Relaxed structures: Mn2AsBr

In Mn2AsBr at 4 GPa, every Mn atom was replaced by Cr, Fe, Co or Ni. Each began in the structure of Mn2AsBr, and the atoms and the lattice relaxed at 4 GPa within its symmetry.

Cr2AsBr (P3m1), at 4 GPa, spin-polarized, relaxed in rVV10:
{"group": "P3m1", "cell": {"a": 3.623, "c": 6.825}, "sites": [["As", "1b", "1/3", "2/3", 0.4703], ["Br", "1c", "2/3", "1/3", 0.8878], ["Cr", "1b", "1/3", "2/3", 0.1088], ["Cr", "1c", "2/3", "1/3", 0.2831]]}

Fe2AsBr (P3m1), at 4 GPa, spin-polarized, relaxed in rVV10:
{"group": "P3m1", "cell": {"a": 3.547, "c": 6.868}, "sites": [["As", "1b", "1/3", "2/3", 0.4636], ["Br", "1c", "2/3", "1/3", 0.8859], ["Fe", "1b", "1/3", "2/3", 0.11], ["Fe", "1c", "2/3", "1/3", 0.2905]]}

Co2AsBr (P3m1), at 4 GPa, spin-polarized, relaxed in rVV10 (doubtful):
{"group": "P3m1", "cell": {"a": 3.56, "c": 6.667}, "sites": [["As", "1b", "1/3", "2/3", 0.4536], ["Br", "1c", "2/3", "1/3", 0.8887], ["Co", "1b", "1/3", "2/3", 0.0966], ["Co", "1c", "2/3", "1/3", 0.311]]}

Ni2AsBr (P3m1), at 4 GPa, spin-polarized, relaxed in rVV10 (doubtful):
{"group": "P3m1", "cell": {"a": 3.59, "c": 6.562}, "sites": [["As", "1b", "1/3", "2/3", 0.46], ["Br", "1c", "2/3", "1/3", 0.8911], ["Ni", "1b", "1/3", "2/3", 0.0917], ["Ni", "1c", "2/3", "1/3", 0.3072]]}
